Monoclinic Zr3Pd2Ni2Bi3Sb from first principles

This crystal was derived from Zr3Pd2Ni2Bi4 (Pm) by replacing 25% of the Bi by Sb in an ordered pattern.

We optimised the atoms and lattice with plane-wave r2SCAN in VASP, keeping the symmetry. We then ran the hybrid HSE06 (VASP) on the result. For comparison we relaxed it with PBEsol (VASP).

Computing times, on virtual CPUs of a shared Intel Xeon server
Method | k-points | One run
r2SCAN (VASP) | 4×7×4 | 3.1 min on 16 CPUs
PBEsol (VASP) | 4×7×4 | 1.9 min on 8 CPUs
HSE06 (VASP) | 6×8×6 | 4.2 h on 16 CPUs
One run is the wall time to compute the 11-atom cell from scratch, at fixed geometry with those k-points, plus any analysis of its bands, orbitals and charges, which differs between methods. HSE06 (VASP) takes its exact exchange from every second k-point along each axis.

The properties listed below are for a state with no moment on Ni. HSE06 tends to make a metal's bands too wide and its moments too large, so a GGA is often nearer to measurement. The density of states is a broadened average over interpolated bands, and can be 20% or more from the value at the Fermi level itself.

The crystal is monoclinic (Pm). Its primitive cell in JSON:
{"lattice_angstrom": [[7.1015, 0.0, 0.0063], [0.0, 4.2882, 0.0], [-0.3495, 0.0, 7.6794]], "species": ["Ni", "Ni", "Zr", "Zr", "Zr", "Pd", "Pd", "Sb", "Bi", "Bi", "Bi"], "fractional": [[0.639, 0.0, 0.3356], [0.4492, 0.5, 0.2034], [0.0103, 0.0, 0.9983], [0.5533, 0.0, 0.9932], [0.5025, 0.5, 0.5405], [0.2041, 0.0, 0.6652], [0.7573, 0.5, 0.8413], [0.8098, 0.0, 0.639], [0.2592, 0.0, 0.323], [0.8219, 0.5, 0.2142], [0.2739, 0.5, 0.8777]]}

Property | r2SCAN | HSE06 | PBEsol
Formation energy (eV/atom) | −0.462 | n/a | −0.455
Volume per atom (Å³) | 21.26 | n/a | 20.61
Density of states within 0.4 eV of E_F (states/eV per atom) | 0.41 | 0.27 | 0.49

It has no band gap in r2SCAN, and the states at the Fermi level are mainly Zr d and Ni d. It has none in HSE06 either.

At 0 K, the machine-learned potential PET-OMat-S finds no imaginary vibration in a supercell of 22 atoms.